Crystal record: MgVO2S (P4/mmm)

This crystal was built from CdTiO2S (P4/mmm; itself made from CdTiO3 by substitution) by replacing Ti by V, then replacing Cd by Mg.

Structure relaxed by PBE in the program VASP. Relaxed separately: the machine-learned potential MACE-MPA-0.

Computing times, on virtual CPUs of a shared server
Method | k-points | One run
PBE (VASP) | 10×10×7 | 2.2 min on 1 CPU
MACE-MPA-0 | n/a | under 1 s on 1 CPU
One run is the wall time to compute the 5-atom cell from scratch, at fixed geometry with those k-points, plus any analysis of its bands, orbitals and charges, which differs between methods.

A machine-learned potential finds that this structure, once disturbed, distorts and gains at least 195 meV per atom. The density of states is a broadened average over interpolated bands, and can be 20% or more from the value at the Fermi level itself. The formation energy's elemental references include the S8 molecule. Bulk MgVO2S was computed with parallel spins. At its relaxed geometry under PBE, the lower of two antiparallel starts ends within 15 meV per magnetic atom, so the true order is left open.

The crystal is tetragonal (P4/mmm). Its primitive cell in extended XYZ format, in Å:
5
Lattice="3.693 0 0 0 3.693 0 0 0 5.0611" pbc="T T T"
O 0 1.846 2.531
O 1.846 0 2.531
S 1.846 1.846 0
V 1.846 1.846 2.531
Mg 0 0 0

Property | PBE | MACE-MPA-0
Formation energy (eV/atom) | −1.720 | n/a
Spin moment per atom (μB) | 0.20 | n/a
Volume per atom (Å³) | 13.80 | 14.89
Bulk modulus (GPa) | n/a | 88
Density of states at E_F (states/eV per atom) | 0.26 | n/a

It has no band gap in PBE, and the states at the Fermi level are mainly V d.

At 0 K, MACE-MPA-0 finds it unstable, with imaginary vibration at the zone centre (down to 226i cm⁻¹).